Relaxed structures: NbMoCN

One point defect at a time was put into NbMoCN: C vacancy; Nb vacancy. The perfect cell has 36 atoms. Its lattice was held, and the atoms relaxed.

NbMoCN (P3m1), relaxed in PBEsol (Quantum ESPRESSO):
{"group": "P3m1", "cell": {"a": 2.939, "c": 5.466}, "sites": [["C", "1a", 0, 0, 0.9906], ["Mo", "1b", "1/3", "2/3", 0.7533], ["N", "1a", 0, 0, 0.509], ["Nb", "1c", "2/3", "1/3", 0.2472]]}

A neutral C vacancy in NbMoCN (P3m1), 36-atom cell, relaxed in PBEsol (Quantum ESPRESSO):
{"group": "R3m", "cell": {"a": 8.818, "c": 16.399}, "sites": [["C", "3a", 0, 0, 0.33], ["C", "3a", 0, 0, 0.6637], ["C", "18c", 0.0012, 0.334, 0.33], ["Mo", "9b", 0.1056, 0.5528, 0.5855], ["Mo", "9b", 0.1106, 0.5553, 0.9174], ["Mo", "9b", 0.111, 0.222, 0.5848], ["N", "3a", 0, 0, 0.1678], ["N", "3a", 0, 0, 0.5024], ["N", "3a", 0, 0, 0.842], ["N", "18c", 0.0032, 0.336, 0.169], ["Nb", "9b", 0.2213, 0.4425, 0.7486], ["Nb", "9b", 0.2215, 0.4431, 0.0813], ["Nb", "9b", 0.2218, 0.1109, 0.75]]}

A neutral Nb vacancy in NbMoCN (P3m1), 36-atom cell, relaxed in PBEsol (Quantum ESPRESSO):
{"group": "R3m", "cell": {"a": 8.818, "c": 16.399}, "sites": [["C", "9b", 0.1064, 0.5532, 0.5513], ["C", "9b", 0.1102, 0.5551, 0.2204], ["C", "9b", 0.1105, 0.5553, 0.8853], ["Mo", "9b", 0.22, 0.11, 0.1365], ["Mo", "9b", 0.221, 0.1105, 0.4743], ["Mo", "9b", 0.2215, 0.1107, 0.8092], ["N", "9b", 0.1001, 0.55, 0.7266], ["N", "9b", 0.1102, 0.5551, 0.0586], ["N", "9b", 0.1108, 0.2217, 0.725], ["Nb", "3a", 0, 0, 0.3049], ["Nb", "3a", 0, 0, 0.6393], ["Nb", "18c", 0.0012, 0.3373, 0.6371]]}
